Relaxed structures: In3Al5Sb8

Biaxial strain was applied to In3Al5Sb8 in the (010) plane. Positive strain is tensile. Indices refer to the conventional cell of the ordered crystal (Cm). On the cubic axes of the simpler crystal in which Al and In aren't told apart, (010) is of the type {110}. The atoms and the rest of the lattice relaxed, so that the only stress is the imposed one.

In3Al5Sb8 (Cm), +1% biaxial strain in the (010) plane, relaxed in PBEsol:
{"group": "Cm", "cell": {"a": 29.404, "b": 4.429, "c": 7.762, "beta": 94.94}, "sites": [["Al", "2a", 0.0013, 0.5, 0.4946], ["Al", "2a", 0.127, 0, 0.3774], ["Al", "2a", 0.2488, 0.5, 0.2499], ["Al", "2a", 0.2512, 0, 0.7496], ["Al", "2a", 0.3717, 0, 0.1264], ["In", "2a", 0.1259, 0.5, 0.8701], ["In", "2a", 0.3762, 0.5, 0.6211], ["In", "2a", 0.4989, 0.5, 0.0047], ["Sb", "2a", 0.0934, 0.5, 0.5167], ["Sb", "2a", 0.095, 0, 0.0458], ["Sb", "2a", 0.2193, 0, 0.4092], ["Sb", "2a", 0.2224, 0.5, 0.9066], ["Sb", "2a", 0.3404, 0.5, 0.272], ["Sb", "2a", 0.3425, 0, 0.7906], ["Sb", "2a", 0.4633, 0, 0.1686], ["Sb", "2a", 0.4726, 0.5, 0.6467]]}

In3Al5Sb8 (Cm), +2% biaxial strain in the (010) plane, relaxed in PBEsol:
{"group": "Cm", "cell": {"a": 29.695, "b": 4.403, "c": 7.839, "beta": 94.94}, "sites": [["Al", "2a", 0.128, 0.5, 0.8743], ["Al", "2a", 0.2487, 0.5, 0.2508], ["Al", "2a", 0.251, 0, 0.7505], ["Al", "2a", 0.3729, 0.5, 0.6234], ["Al", "2a", 0.4986, 0, 0.5062], ["In", "2a", 0.0008, 0, 0.9964], ["In", "2a", 0.1238, 0, 0.3796], ["In", "2a", 0.3738, 0, 0.1303], ["Sb", "2a", 0.0277, 0, 0.3526], ["Sb", "2a", 0.0367, 0.5, 0.8311], ["Sb", "2a", 0.1577, 0.5, 0.2086], ["Sb", "2a", 0.1596, 0, 0.7273], ["Sb", "2a", 0.2778, 0, 0.0926], ["Sb", "2a", 0.2808, 0.5, 0.5903], ["Sb", "2a", 0.4052, 0.5, 0.9537], ["Sb", "2a", 0.4067, 0, 0.4821]]}

In3Al5Sb8 (Cm), +3% biaxial strain in the (010) plane, relaxed in PBEsol:
{"group": "Cm", "cell": {"a": 29.986, "b": 4.38, "c": 7.916, "beta": 94.94}, "sites": [["Al", "2a", 0.1278, 0.5, 0.875], ["Al", "2a", 0.2486, 0.5, 0.2511], ["Al", "2a", 0.2508, 0, 0.7509], ["Al", "2a", 0.3729, 0.5, 0.6242], ["Al", "2a", 0.4986, 0, 0.5068], ["In", "2a", 0.0006, 0, 0.9974], ["In", "2a", 0.1238, 0, 0.3802], ["In", "2a", 0.3737, 0, 0.1307], ["Sb", "2a", 0.028, 0, 0.3521], ["Sb", "2a", 0.0367, 0.5, 0.8308], ["Sb", "2a", 0.1578, 0.5, 0.2079], ["Sb", "2a", 0.1597, 0, 0.7267], ["Sb", "2a", 0.2779, 0, 0.0919], ["Sb", "2a", 0.281, 0.5, 0.5899], ["Sb", "2a", 0.4053, 0.5, 0.9532], ["Sb", "2a", 0.4069, 0, 0.4811]]}

In3Al5Sb8 (Cm), +3% biaxial strain in the (010) plane, other dimensions held, relaxed in PBEsol:
{"group": "Cm", "cell": {"a": 29.986, "b": 4.458, "c": 7.916, "beta": 94.94}, "sites": [["Al", "2a", 0.1279, 0.5, 0.8742], ["Al", "2a", 0.2488, 0.5, 0.2505], ["Al", "2a", 0.2508, 0, 0.7504], ["Al", "2a", 0.3731, 0.5, 0.6237], ["Al", "2a", 0.4987, 0, 0.506], ["In", "2a", 0.0009, 0, 0.9966], ["In", "2a", 0.124, 0, 0.379], ["In", "2a", 0.3738, 0, 0.1295], ["Sb", "2a", 0.0278, 0, 0.3531], ["Sb", "2a", 0.0364, 0.5, 0.8316], ["Sb", "2a", 0.1577, 0.5, 0.2086], ["Sb", "2a", 0.1594, 0, 0.7274], ["Sb", "2a", 0.2778, 0, 0.0927], ["Sb", "2a", 0.2808, 0.5, 0.5908], ["Sb", "2a", 0.4052, 0.5, 0.9542], ["Sb", "2a", 0.4067, 0, 0.4818]]}
